Magnetic moments of MgNi2F8 (I422)

The starting structure is that of CaCu2F8 (I422), with Cu replaced by Ni, and Ca replaced by Mg.

VASP relaxed the atoms and the lattice in PBE+U, with PBE PAW potentials (F, Mg, Ni_pv), a 520 eV cutoff, Gaussian smearing of 0.05 eV, U = 6.2 eV on Ni d and 6×6×6 k-points along the computed cell's own vectors. r2SCAN was run once at that geometry, with no U, from the same starting spins. The spins are collinear and spin–orbit coupling is left out, so no moment has an orbital part. An atom's moment is the part within a sphere round it, so the atoms' moments needn't add up to the cell's. In a test, such moments on V to Ni lay typically 0.2 to 0.4 μB from measured ordered moments. In a test, a search of spin orders like the one below ended with antiparallel spins for three in four known antiferromagnets, and with parallel ones for seven in eight ferromagnets.

Computing times, on virtual CPUs of a shared Intel Xeon server
Method | k-points | Work | Runs | Total CPU time
PBE+U (VASP) | 6×6×6 | 1 cell of 11 atoms, relaxed | 18 | 4.7 h
r2SCAN (VASP) | 6×6×6 | 1 cell of 11 atoms, fixed geometry | 1 | 46 min
A total includes any relaxation, mostly from another method's geometry, and further runs for band edges, spin states, other properties or references, whose cells and meshes can differ.

A machine-learned potential finds that the relaxed structure, once disturbed, distorts and gains about 67 meV per atom or more. The PBE+U formation energy is against the pure elements, each relaxed by the same method but with no U on Ni. It includes the fitted corrections of Wang et al. (2021) that the Materials Project uses: −0.462 eV for each F and −2.541 eV for each Ni. In a test on known compounds, such values lay typically 0.05 eV per atom from measured enthalpies, and over 0.18 in one case of ten. It doesn't show whether the crystal is stable against other compounds.

Property | Method and value
Net spin moment of the 11-atom cell | PBE+U gives 2.00 μB, r2SCAN gives 2.00 μB
Formation energy | PBE+U gives −2.278 eV/atom
Volume | PBE+U gives 11.62 Å³ per atom

In PBE+U the state given has parallel spins, and a gap at the computed k-points. Its spins started with sizes of 1 μB on Ni. The crystal was first relaxed from a start with parallel spins, and two other patterns of signs were then tried at that geometry. The first state is the one given. The nearest other had antiparallel spins that cancel, and lay within 1 meV per atom of Ni of it, above or below. So small a difference leaves the true order open. The same was done from high starting moments on Ni, which ended 68 meV per atom higher, with up to 2.3 μB on Ni. The relaxation kept the symmetry of the atoms and their starting spins. Any distortions of under 0.02 Å were then averaged out.

The crystal is tetragonal, I422 (No. 97), with a = 5.124 Å, c = 9.735 Å. These and the sites are of the conventional cell, and the computed one has 11 atoms.

Element | Site | Position | Spin moment in PBE+U (μB) | Spin moment in r2SCAN (μB)
F | 16k | 0.3053, 0.1716, 0.1240 | −0.04 | −0.01
Mg | 2a | 0, 0, 0 | 0.00 | 0.00
Ni | 4d | 0, 1/2, 1/4 | 1.15 | 0.99